Relaxed structures: YGeBi

In YGeBi, every Y atom was replaced by Nd, Tb or Lu. Each began in the structure of YGeBi, and the atoms and the lattice relaxed within its symmetry.

YGeBi (Cmcm), relaxed in PBEsol (VASP):
{"group": "Cmcm", "cell": {"a": 4.436, "b": 16.162, "c": 4.13}, "sites": [["Bi", "4c", 0, 0.2539, 0.25], ["Ge", "4c", 0, 0.4485, 0.75], ["Y", "4c", 0, 0.0931, 0.75]]}

YGeBi (Cmcm), relaxed in PBEsol+U+D3(BJ) (our DFT code):
{"group": "Cmcm", "cell": {"a": 4.393, "b": 15.819, "c": 4.078}, "sites": [["Bi", "4c", 0, 0.2541, 0.25], ["Ge", "4c", 0, 0.4475, 0.75], ["Y", "4c", 0, 0.0927, 0.75]]}

YGeBi (Cmcm), relaxed in r2SCAN-L (VASP):
{"group": "Cmcm", "cell": {"a": 4.464, "b": 16.544, "c": 4.161}, "sites": [["Bi", "4c", 0, 0.2537, 0.25], ["Ge", "4c", 0, 0.4502, 0.75], ["Y", "4c", 0, 0.0942, 0.75]]}

YGeBi (Cmcm), relaxed in HSEsol (our DFT code):
{"group": "Cmcm", "cell": {"a": 4.423, "b": 16.315, "c": 4.097}, "sites": [["Bi", "4c", 0, 0.2531, 0.25], ["Ge", "4c", 0, 0.4499, 0.75], ["Y", "4c", 0, 0.0949, 0.75]]}

YGeBi (Cmcm), relaxed in HSE06 (our DFT code):
{"group": "Cmcm", "cell": {"a": 4.464, "b": 16.518, "c": 4.131}, "sites": [["Bi", "4c", 0, 0.2532, 0.25], ["Ge", "4c", 0, 0.4501, 0.75], ["Y", "4c", 0, 0.095, 0.75]]}

NdGeBi (Cmcm), spin-polarized, relaxed in PBEsol+U+D3(BJ) (our DFT code):
{"group": "Cmcm", "cell": {"a": 4.464, "b": 16.402, "c": 4.094}, "sites": [["Bi", "4c", 0, 0.2539, 0.25], ["Ge", "4c", 0, 0.4502, 0.75], ["Nd", "4c", 0, 0.0942, 0.75]]}

NdGeBi (Cmcm), spin-polarized, relaxed in r2SCAN (our DFT code):
{"group": "Cmcm", "cell": {"a": 4.561, "b": 17.38, "c": 4.193}, "sites": [["Bi", "4c", 0, 0.2543, 0.25], ["Ge", "4c", 0, 0.4551, 0.75], ["Nd", "4c", 0, 0.0959, 0.75]]}

NdGeBi (Cmcm), spin-polarized, relaxed in HSE06 (our DFT code):
{"group": "Cmcm", "cell": {"a": 4.53, "b": 17.12, "c": 4.157}, "sites": [["Bi", "4c", 0, 0.253, 0.25], ["Ge", "4c", 0, 0.453, 0.75], ["Nd", "4c", 0, 0.0961, 0.75]]}

TbGeBi (Cmcm), spin-polarized, relaxed in r2SCAN (our DFT code):
{"group": "Cmcm", "cell": {"a": 4.486, "b": 16.629, "c": 4.154}, "sites": [["Bi", "4c", 0, 0.2541, 0.25], ["Ge", "4c", 0, 0.4514, 0.75], ["Tb", "4c", 0, 0.0941, 0.75]]}

TbGeBi (Cmcm), spin-polarized, relaxed in HSEsol (our DFT code):
{"group": "Cmcm", "cell": {"a": 4.43, "b": 16.361, "c": 4.097}, "sites": [["Bi", "4c", 0, 0.253, 0.25], ["Ge", "4c", 0, 0.4501, 0.75], ["Tb", "4c", 0, 0.0946, 0.75]]}

TbGeBi (Cmcm), spin-polarized, relaxed in HSE06 (our DFT code):
{"group": "Cmcm", "cell": {"a": 4.472, "b": 16.596, "c": 4.137}, "sites": [["Bi", "4c", 0, 0.2529, 0.25], ["Ge", "4c", 0, 0.4505, 0.75], ["Tb", "4c", 0, 0.0951, 0.75]]}

LuGeBi (Cmcm), relaxed in PBEsol+U+D3(BJ) (our DFT code):
{"group": "Cmcm", "cell": {"a": 4.355, "b": 15.327, "c": 4.07}, "sites": [["Bi", "4c", 0, 0.2538, 0.25], ["Ge", "4c", 0, 0.4453, 0.75], ["Lu", "4c", 0, 0.0903, 0.75]]}

LuGeBi (Cmcm), relaxed in r2SCAN-L (VASP):
{"group": "Cmcm", "cell": {"a": 4.428, "b": 16.05, "c": 4.164}, "sites": [["Bi", "4c", 0, 0.254, 0.25], ["Ge", "4c", 0, 0.4477, 0.75], ["Lu", "4c", 0, 0.0916, 0.75]]}

LuGeBi (Cmcm), relaxed in r2SCAN (our DFT code):
{"group": "Cmcm", "cell": {"a": 4.419, "b": 16.076, "c": 4.137}, "sites": [["Bi", "4c", 0, 0.2541, 0.25], ["Ge", "4c", 0, 0.4486, 0.75], ["Lu", "4c", 0, 0.092, 0.75]]}

LuGeBi (Cmcm), relaxed in HSEsol (our DFT code):
{"group": "Cmcm", "cell": {"a": 4.392, "b": 15.871, "c": 4.094}, "sites": [["Bi", "4c", 0, 0.2535, 0.25], ["Ge", "4c", 0, 0.4477, 0.75], ["Lu", "4c", 0, 0.0929, 0.75]]}

LuGeBi (Cmcm), relaxed in HSE06 (our DFT code):
{"group": "Cmcm", "cell": {"a": 4.434, "b": 16.091, "c": 4.132}, "sites": [["Bi", "4c", 0, 0.2536, 0.25], ["Ge", "4c", 0, 0.4479, 0.75], ["Lu", "4c", 0, 0.093, 0.75]]}

LuGeBi (Cmcm), held on the lattice of YGeBi, relaxed in PBEsol (VASP):
{"group": "Cmcm", "cell": {"a": 4.436, "b": 16.162, "c": 4.13}, "sites": [["Bi", "4c", 0, 0.2543, 0.25], ["Ge", "4c", 0, 0.4474, 0.75], ["Lu", "4c", 0, 0.091, 0.75]]}

LuGeBi (Cmcm), held on the lattice of YGeBi, relaxed in PBEsol+U+D3(BJ) (our DFT code):
{"group": "Cmcm", "cell": {"a": 4.393, "b": 15.822, "c": 4.077}, "sites": [["Bi", "4c", 0, 0.2545, 0.25], ["Ge", "4c", 0, 0.4465, 0.75], ["Lu", "4c", 0, 0.0907, 0.75]]}

LuGeBi (Cmcm), held on the lattice of YGeBi, relaxed in r2SCAN (our DFT code):
{"group": "Cmcm", "cell": {"a": 4.463, "b": 16.638, "c": 4.147}, "sites": [["Bi", "4c", 0, 0.2542, 0.25], ["Ge", "4c", 0, 0.4498, 0.75], ["Lu", "4c", 0, 0.0925, 0.75]]}

LuGeBi (Cmcm), held on the lattice of YGeBi, relaxed in HSEsol (our DFT code):
{"group": "Cmcm", "cell": {"a": 4.422, "b": 16.322, "c": 4.096}, "sites": [["Bi", "4c", 0, 0.2536, 0.25], ["Ge", "4c", 0, 0.4488, 0.75], ["Lu", "4c", 0, 0.0934, 0.75]]}

LuGeBi (Cmcm), held on the lattice of YGeBi, relaxed in HSE06 (our DFT code):
{"group": "Cmcm", "cell": {"a": 4.464, "b": 16.528, "c": 4.131}, "sites": [["Bi", "4c", 0, 0.2537, 0.25], ["Ge", "4c", 0, 0.449, 0.75], ["Lu", "4c", 0, 0.0934, 0.75]]}
